Monoclinic TiTa2Nb3N6 from first principles

The starting structure is that of NbN (Fm-3m), with 1/3 of the Nb replaced by Ta and 1/6 of the Nb replaced by Ti in one ordered arrangement.

Method
The geometry is from PBEsol (VASP, 520 eV cutoff) under symmetry constraints. Values from the machine-learned potential PET-MAD-S 1.6 follow a separate relaxation.

Computing times, on virtual CPUs of a shared server
Method | k-points | One run
PBEsol (VASP) | 9×6×9 | 4.8 min on 4 CPUs
LAK (VASP) | 9×6×9 | 4.5 min on 16 CPUs
PET-MAD-S 1.6 | n/a | under 1 s on 1 CPU
One run is the wall time to compute the 12-atom cell from scratch, at fixed geometry with those k-points, plus any analysis of its bands, orbitals and charges, which differs between methods.

The density of states is a broadened average over interpolated bands, and can be 20% or more from the value at the Fermi level itself. The k-mesh alone can make changes of about 3% in the density of states, so its trend here is hardly resolved.

Structure
The crystal is monoclinic, Cm (No. 8), with a = 16.059 Å, b = 3.073 Å, c = 5.319 Å, β = 109.0°. Its sites are N 2a (0.9920, 0, 0.981), 2a (0.5004, 0, 0.507), 2a (0.6740, 0, 0.348), 2a (0.8428, 0, 0.170), 2a (0.1570, 0, 0.822), 2a (0.3327, 0, 0.669); Ti 2a (0.4212, 0, 0.086); Nb 2a (0.0811, 0, 0.389), 2a (0.7501, 0, 0.780), 2a (0.2535, 0, 0.232); Ta 2a (0.5816, 0, 0.941), 2a (0.9135, 0, 0.575).

Stability
At 0 K, PET-MAD-S 1.6 finds it unstable, with imaginary vibration in a supercell of 48 atoms (down to 119i cm⁻¹).

Properties
Property | PBEsol | PET-MAD-S 1.6
Formation energy (eV/atom) | −1.329 | −1.288
Volume per atom (Å³) | 10.34 | 10.58
Bulk modulus (GPa) | n/a | 263
Density of states within 0.4 eV of E_F (states/eV per atom) | 0.35 | n/a

It has no band gap in PBEsol, and the states at the Fermi level are mainly Nb d and Ta d.